Relaxed structures: Sc4Rh7Ge6

In Sc4Rh7Ge6, one Ge atom in 12 was replaced by Al, Si or Ga. All runs used one cell of 34 atoms, in which the atoms and the lattice relaxed.

Al substituting for Ge in Sc4Rh7Ge6 (Im-3m), 1 in 12, relaxed in r2SCAN:
{"group": "P4mm", "cell": {"a": 8.131, "c": 8.115}, "sites": [["Al", "1a", 0, 0, 0.3108], ["Ge", "1a", 0, 0, 0.673], ["Ge", "1b", 0.5, 0.5, 0.1802], ["Ge", "1b", 0.5, 0.5, 0.8123], ["Ge", "4e", 0, 0.3131, 0.0041], ["Ge", "4f", 0.1848, 0.5, 0.5031], ["Rh", "1a", 0, 0, 0.9902], ["Rh", "1b", 0.5, 0.5, 0.496], ["Rh", "2c", 0, 0.5, 0.25], ["Rh", "2c", 0, 0.5, 0.7528], ["Rh", "4e", 0, 0.2511, 0.4964], ["Rh", "4f", 0.2492, 0.5, 0.9982], ["Sc", "4d", 0.2471, 0.2471, 0.7515], ["Sc", "4d", 0.2559, 0.2559, 0.2547]]}

Al substituting for Ge in Sc4Rh7Ge6 (Im-3m), 1 in 12, relaxed in PBEsol:
{"group": "P4mm", "cell": {"a": 8.081, "c": 8.067}, "sites": [["Al", "1a", 0, 0, 0.307], ["Ge", "1a", 0, 0, 0.6745], ["Ge", "1b", 0.5, 0.5, 0.1812], ["Ge", "1b", 0.5, 0.5, 0.8104], ["Ge", "4e", 0, 0.3117, 0.0044], ["Ge", "4f", 0.1863, 0.5, 0.5036], ["Rh", "1a", 0, 0, 0.9886], ["Rh", "1b", 0.5, 0.5, 0.4955], ["Rh", "2c", 0, 0.5, 0.2503], ["Rh", "2c", 0, 0.5, 0.7528], ["Rh", "4e", 0, 0.2508, 0.4962], ["Rh", "4f", 0.2492, 0.5, 0.998], ["Sc", "4d", 0.2468, 0.2468, 0.7517], ["Sc", "4d", 0.2566, 0.2566, 0.2552]]}

Al substituting for Ge in Sc4Rh7Ge6 (Im-3m), 1 in 12, relaxed in HSE06:
{"group": "P4mm", "cell": {"a": 8.107, "c": 8.099}, "sites": [["Al", "1a", 0, 0, 0.3098], ["Ge", "1a", 0, 0, 0.6719], ["Ge", "1b", 0.5, 0.5, 0.1794], ["Ge", "1b", 0.5, 0.5, 0.8114], ["Ge", "4e", 0, 0.313, 0.0046], ["Ge", "4f", 0.1847, 0.5, 0.5035], ["Rh", "1a", 0, 0, 0.9886], ["Rh", "1b", 0.5, 0.5, 0.4951], ["Rh", "2c", 0, 0.5, 0.2499], ["Rh", "2c", 0, 0.5, 0.7531], ["Rh", "4e", 0, 0.2512, 0.4961], ["Rh", "4f", 0.2492, 0.5, 0.9979], ["Sc", "4d", 0.2463, 0.2463, 0.7522], ["Sc", "4d", 0.2562, 0.2562, 0.2551]]}

Si substituting for Ge in Sc4Rh7Ge6 (Im-3m), 1 in 12, relaxed in r2SCAN:
{"group": "P4mm", "cell": {"a": 8.119, "c": 8.099}, "sites": [["Ge", "1a", 0, 0, 0.6884], ["Ge", "1b", 0.5, 0.5, 0.1866], ["Ge", "1b", 0.5, 0.5, 0.8163], ["Ge", "4e", 0, 0.3147, 0.9994], ["Ge", "4f", 0.1848, 0.5, 0.498], ["Rh", "1a", 0, 0, 0.016], ["Rh", "1b", 0.5, 0.5, 0.5017], ["Rh", "2c", 0, 0.5, 0.2493], ["Rh", "2c", 0, 0.5, 0.7495], ["Rh", "4e", 0, 0.2487, 0.499], ["Rh", "4f", 0.25, 0.5, 0.0002], ["Sc", "4d", 0.2459, 0.2459, 0.2472], ["Sc", "4d", 0.2519, 0.2519, 0.7477], ["Si", "1a", 0, 0, 0.3276]]}

Si substituting for Ge in Sc4Rh7Ge6 (Im-3m), 1 in 12, relaxed in PBEsol:
{"group": "P4mm", "cell": {"a": 8.07, "c": 8.049}, "sites": [["Ge", "1a", 0, 0, 0.6906], ["Ge", "1b", 0.5, 0.5, 0.1882], ["Ge", "1b", 0.5, 0.5, 0.8149], ["Ge", "4e", 0, 0.3133, 0.9992], ["Ge", "4f", 0.1863, 0.5, 0.4979], ["Rh", "1a", 0, 0, 0.0154], ["Rh", "1b", 0.5, 0.5, 0.5018], ["Rh", "2c", 0, 0.5, 0.2493], ["Rh", "2c", 0, 0.5, 0.7494], ["Rh", "4e", 0, 0.2487, 0.4991], ["Rh", "4f", 0.25, 0.5, 0.0003], ["Sc", "4d", 0.2459, 0.2459, 0.2473], ["Sc", "4d", 0.252, 0.252, 0.7477], ["Si", "1a", 0, 0, 0.3253]]}

Si substituting for Ge in Sc4Rh7Ge6 (Im-3m), 1 in 12, relaxed in HSE06:
{"group": "P4mm", "cell": {"a": 8.096, "c": 8.078}, "sites": [["Ge", "1a", 0, 0, 0.6886], ["Ge", "1b", 0.5, 0.5, 0.1872], ["Ge", "1b", 0.5, 0.5, 0.8165], ["Ge", "4e", 0, 0.3148, 0.9992], ["Ge", "4f", 0.1846, 0.5, 0.4977], ["Rh", "1a", 0, 0, 0.015], ["Rh", "1b", 0.5, 0.5, 0.5021], ["Rh", "2c", 0, 0.5, 0.249], ["Rh", "2c", 0, 0.5, 0.7497], ["Rh", "4e", 0, 0.2488, 0.4992], ["Rh", "4f", 0.2502, 0.5, 0.0004], ["Sc", "4d", 0.2452, 0.2452, 0.2469], ["Sc", "4d", 0.252, 0.252, 0.7477], ["Si", "1a", 0, 0, 0.3281]]}

Ga substituting for Ge in Sc4Rh7Ge6 (Im-3m), 1 in 12, relaxed in r2SCAN:
{"group": "P4mm", "cell": {"a": 8.12, "c": 8.131}, "sites": [["Ga", "1a", 0, 0, 0.3076], ["Ge", "1a", 0, 0, 0.6771], ["Ge", "1b", 0.5, 0.5, 0.1827], ["Ge", "1b", 0.5, 0.5, 0.8145], ["Ge", "4e", 0, 0.3141, 0.002], ["Ge", "4f", 0.1851, 0.5, 0.502], ["Rh", "1a", 0, 0, 0.9892], ["Rh", "1b", 0.5, 0.5, 0.4984], ["Rh", "2c", 0, 0.5, 0.2505], ["Rh", "2c", 0, 0.5, 0.7513], ["Rh", "4e", 0, 0.2505, 0.4984], ["Rh", "4f", 0.2493, 0.5, 0.9995], ["Sc", "4d", 0.2485, 0.2485, 0.7513], ["Sc", "4d", 0.2525, 0.2525, 0.2536]]}

Ga substituting for Ge in Sc4Rh7Ge6 (Im-3m), 1 in 12, relaxed in PBEsol:
{"group": "P4mm", "cell": {"a": 8.07, "c": 8.082}, "sites": [["Ga", "1a", 0, 0, 0.3053], ["Ge", "1a", 0, 0, 0.6786], ["Ge", "1b", 0.5, 0.5, 0.184], ["Ge", "1b", 0.5, 0.5, 0.8127], ["Ge", "4e", 0, 0.3127, 0.0022], ["Ge", "4f", 0.1865, 0.5, 0.5022], ["Rh", "1a", 0, 0, 0.9886], ["Rh", "1b", 0.5, 0.5, 0.4981], ["Rh", "2c", 0, 0.5, 0.2506], ["Rh", "2c", 0, 0.5, 0.7512], ["Rh", "4e", 0, 0.2504, 0.4983], ["Rh", "4f", 0.2493, 0.5, 0.9994], ["Sc", "4d", 0.2483, 0.2483, 0.7515], ["Sc", "4d", 0.2527, 0.2527, 0.2538]]}

Ga substituting for Ge in Sc4Rh7Ge6 (Im-3m), 1 in 12, relaxed in HSE06:
{"group": "P4mm", "cell": {"a": 8.098, "c": 8.113}, "sites": [["Ga", "1a", 0, 0, 0.3057], ["Ge", "1a", 0, 0, 0.6757], ["Ge", "1b", 0.5, 0.5, 0.1814], ["Ge", "1b", 0.5, 0.5, 0.814], ["Ge", "4e", 0, 0.3142, 0.0025], ["Ge", "4f", 0.1851, 0.5, 0.5026], ["Rh", "1a", 0, 0, 0.9872], ["Rh", "1b", 0.5, 0.5, 0.4974], ["Rh", "2c", 0, 0.5, 0.2508], ["Rh", "2c", 0, 0.5, 0.7513], ["Rh", "4e", 0, 0.2506, 0.498], ["Rh", "4f", 0.2491, 0.5, 0.9992], ["Sc", "4d", 0.2476, 0.2476, 0.7521], ["Sc", "4d", 0.2534, 0.2534, 0.2543]]}

Ga substituting for Ge in Sc4Rh7Ge6 (Im-3m), 1 in 12, relaxed in HSE12s:
{"group": "P4mm", "cell": {"a": 8.085, "c": 8.099}, "sites": [["Ga", "1a", 0, 0, 0.3065], ["Ge", "1a", 0, 0, 0.675], ["Ge", "1b", 0.5, 0.5, 0.1811], ["Ge", "1b", 0.5, 0.5, 0.8144], ["Ge", "4e", 0, 0.3147, 0.0025], ["Ge", "4f", 0.1846, 0.5, 0.5026], ["Rh", "1a", 0, 0, 0.9871], ["Rh", "1b", 0.5, 0.5, 0.4975], ["Rh", "2c", 0, 0.5, 0.2506], ["Rh", "2c", 0, 0.5, 0.7515], ["Rh", "4e", 0, 0.2507, 0.498], ["Rh", "4f", 0.2492, 0.5, 0.9992], ["Sc", "4d", 0.2476, 0.2476, 0.752], ["Sc", "4d", 0.2534, 0.2534, 0.2542]]}
